Relaxed structures: InSb

Films of InSb with (110) faces were cut to different thicknesses. Each has the bulk's composition, and bare surfaces. The in-plane lattice was held at the bulk's, and all atoms relaxed.

The (110) surface of InSb (F-43m), 11.6 Å film, relaxed in PBEsol (GPAW):
10
Lattice="6.4971 0 0 0 4.5941 0 0 0 22.2412" pbc="T T F"
Sb 4.974 0 6.241
In 3.613 2.297 7.076
In 6.314 0 8.738
Sb 1.458 2.297 8.84
Sb 4.768 0 11.121
In 3.12 2.297 11.121
Sb 1.458 2.297 13.401
In 6.314 0 13.504
In 3.613 2.297 15.165
Sb 4.974 0 16

The (110) surface of InSb (F-43m), 13.9 Å film, relaxed in PBEsol (GPAW):
12
Lattice="6.4971 0 0 0 4.5941 0 0 0 24.5516" pbc="T T F"
Sb 4.969 0 6.222
In 3.629 2.297 7.104
In 6.354 0 8.689
Sb 1.489 2.297 8.896
Sb 4.778 0 11.053
In 3.145 2.297 11.199
In 6.393 0 13.353
Sb 1.53 2.297 13.498
Sb 4.737 0 15.655
In 3.106 2.297 15.863
In 0.38 0 17.448
Sb 1.72 2.297 18.33
